Crystal record: CsRb2K2LiBi2 (R-3m)

CsRb2K2LiBi2 was modelled from Rb3K2AgSb2 (R-3m) by replacing Ag by Li, then replacing Sb by Bi, then replacing 33.3% of the Rb by Cs in an ordered pattern.

Method
Structure relaxed by HSE06 in our DFT code. Relaxed separately: r2SCAN (our DFT code), the machine-learned potential MACE-MPA-0 and mBEEF (VASP).

Computing times, on virtual CPUs of a shared AMD EPYC server
Method | k-points | One run
HSE06 (our DFT code) | 5×5×5 | 37 s on 6 CPUs
r2SCAN (our DFT code) | 5×5×5 | 54 s on 1 CPU
mBEEF (VASP) | 5×5×5 | not given
TPSS (VASP) | 5×5×5 | not given
DD-r2SCANH (our DFT code) | 3×3×3 | 56 s on 2 CPUs
MACE-MPA-0 | n/a | under 1 s on 1 CPU
One run is the wall time to compute the 8-atom cell from scratch, at fixed geometry with those k-points, plus any analysis of its bands, orbitals and charges, which differs between methods. One run of DD-r2SCANH (our DFT code) leaves out the run for its permittivity.

Spin-orbit coupling is left out of the properties listed below, though the crystal holds Bi. mBEEF is a meta-GGA that was fitted to molecules, solids and adsorption together. mBEEF typically makes a semiconductor's gap 0.5 eV too narrow.

Properties
Property | HSE06 | r2SCAN | MACE-MPA-0 | mBEEF
Band gap (eV) | 0.66 | 0.70 | n/a | 0.65
Formation energy (eV/atom) | −0.451 | −0.535 | −0.375 | −0.441
Volume per atom (Å³) | 43.05 | 42.67 | 43.03 | 43.35
Bulk modulus (GPa) | 11 | 12 | 12 | n/a
Harmonic-mean electron mass (m_e) | 0.118 | 0.136 | n/a | 0.142
Harmonic-mean hole mass (m_e) | 0.84 | n/a | n/a | 0.96
Shear modulus (GPa) | 5 | 5 | 5 | n/a

In HSE06 the gap is indirect. Local-orbital rev-vdW-DF2 in the program CP2K disagrees on the band gap, giving 0.17 eV. The hybrid DD-r2SCANH in our DFT code disagrees on the band gap, giving 1.15 eV.

Stability
At 0 K, PBEsol in our DFT code finds no imaginary vibration at the zone centre.

Structure
Trigonal, R-3m (No. 166, hexagonal axes), with a = 6.280 Å, c = 30.254 Å
K 6c (0, 0, 0.2829)
Cs 3a (0, 0, 0)
Rb 6c (0, 0, 0.1314)
Li 3b (0, 0, 1/2)
Bi 6c (0, 0, 0.4108)